LiBaBi (P-62m)

The starting structure is that of NaBaBi (P-62m), with Na replaced by Li.

How was it computed?
Structure relaxed by PBE in the program VASP. Also run on that structure: the hybrid HSE06@PBE (GPAW) and r2SCAN+D3(BJ) (GPAW). Relaxed separately: the machine-learned potential SevenNet-0.

Computing times, on virtual CPUs of a shared server
Method | k-points | One run
PBE (VASP) | 3×3×5 | not given
r2SCAN+D3(BJ) (GPAW) | 3×3×5 | 3 min on 2 CPUs
HSE06@PBE (GPAW) | 2×2×3 | 70 s on 2 CPUs
SevenNet-0 | n/a | under 1 s on 1 CPU
One run is the wall time to compute the 9-atom cell from scratch, at fixed geometry with those k-points, plus any analysis of its bands, orbitals and charges, which differs between methods.

Spin-orbit coupling is left out of the properties listed below, though the crystal holds Bi.

Where are the atoms?
The crystal is hexagonal (P-62m). Its primitive cell in POSCAR format:
LiBaBi
1.0
0 4.1941 -7.2644
0 4.1941 7.2644
5.0769 0 0
Li Ba Bi
3 3 3
Direct
0.7633 0 0.5
0 0.7633 0.5
0.2367 0.2367 0.5
0.4219 0 0
0.5781 0.5781 0
0 0.4219 0
0 0 0
0.3333 0.6667 0.5
0.6667 0.3333 0.5

What does the calculation predict?
Property | Method and value
Band gap (eV) | PBE gives 0.48, HSE06@PBE gives 1.04, r2SCAN+D3(BJ) gives 0.91
Formation energy (eV/atom) | PBE gives −0.801, SevenNet-0 gives −0.813
Volume per atom (Å³) | PBE gives 34.37, SevenNet-0 gives 35.39
Bulk modulus (GPa) | PBE gives 26, SevenNet-0 gives 25
Harmonic-mean electron mass (m_e) | PBE gives 0.105, r2SCAN+D3(BJ) gives 0.223
Harmonic-mean hole mass (m_e) | PBE gives 0.14, r2SCAN+D3(BJ) gives 0.21
Shear modulus (GPa) | PBE gives 16, SevenNet-0 gives 5
Highest TO phonon at Γ (cm⁻¹) | PBE gives 234, SevenNet-0 gives 196

In PBE the gap is direct; the valence edge is mainly Bi p.

What is known of its stability?
At 0 K, PBE finds no imaginary vibration at the zone centre.